Cubic TaRhPb from first principles

This crystal was built from TaRhSn (F-43m) by replacing Sn by Pb.

Method
The geometry is from r2SCAN (VASP, 500 eV cutoff) under symmetry constraints. Single-point runs followed with G0W0@HSE06 (VASP). Values from PBEsol (Quantum ESPRESSO) follow a separate relaxation.

Computing times, on virtual CPUs of a shared Intel Xeon server
Method | k-points | One run
r2SCAN (VASP) | 9×9×9 | not given
PBEsol (Quantum ESPRESSO) | 9×9×9 | 2.1 min on 1 CPU
MS-PBEl (VASP) | 9×9×9 | not given
MS2 (GPAW) | 9×9×9 | not given
HSE06 (VASP) | 5×5×5 | not given
PBEsol0 (PySCF) | 5×5×5 | not given
G0W0@HSE06 (VASP) | 4×4×4 | not given
QSGW (VASP) | 4×4×4 | not given
RPA@r2SCAN (VASP) | n/a | not given
PBEsol+DMFT (w2dynamics) | 16×16×16 | not given
One run is the wall time to compute the 3-atom cell from scratch, at fixed geometry with those k-points, plus any analysis of its bands, orbitals and charges, which differs between methods. The RPA's time for a cell covers about twenty starts of its program, on the primitive cell and several k-meshes, which count as one run. DMFT's k-points and times are for primitive cells, which can have fewer atoms, and one run covers its bands and all the iterations of its loop.

The G0W0@HSE06 gap is rough, as its basis and k-mesh aren't fully converged. Spin-orbit coupling is left out of the properties listed below, though the crystal holds Pb. A static permittivity above about 25 can be sensitive to the pseudopotential for Ta. Programs then differ by 10 to 40%, and two that agree can share an error.

Properties
Property | Method and value
Band gap (eV) | r2SCAN gives 1.22, G0W0@HSE06 gives 1.41, PBEsol gives 1.10
Formation energy (eV/atom) | r2SCAN gives −0.179, PBEsol gives −0.100
Volume per atom (Å³) | r2SCAN gives 20.30, PBEsol gives 19.89
Mean static permittivity | PBEsol gives 30.5
Bulk modulus (GPa) | PBEsol gives 169

In r2SCAN the gap is indirect; the valence edge is mainly Ta d; the conduction edge is mainly Ta d. QSGW tends to overestimate gaps. The self-consistent QSGW in the program VASP gives a band gap of 1.48 eV. The hybrid PBEsol0 in the program PySCF disagrees on the band gap, giving 2.30 eV. Dynamical mean-field theory (PBEsol+DMFT in w2dynamics; U = 4.5 eV and J = 0.67 eV on Rh d) describes the paramagnet at 600 K. Such results depend on U and J, and a gap is typically 0.6 eV off. The paramagnet is an insulator, whose states are 18% Rh d just below the gap and 15% just above. It has a gap of about 1.1 eV and no large unscreened d moment.

Stability
At 0 K, PBEsol finds no imaginary vibration at the zone centre. The RPA's numerical error is about 5 meV per atom in a crystal with a clear gap and 15 in one without, or at times three times that, so it doesn't resolve smaller differences. In RPA@r2SCAN (VASP), at the r2SCAN geometry, this crystal's formation energy from the elements is −0.154 eV/atom.

Structure
The crystal is cubic (F-43m). Its primitive cell in fractional coordinates:
a, b, c = 4.416, 4.416, 4.416 Å; α, β, γ = 60°, 60°, 60°
Rh 0.75 0.75 0.75
Pb 0.5 0.5 0.5
Ta 0 0 0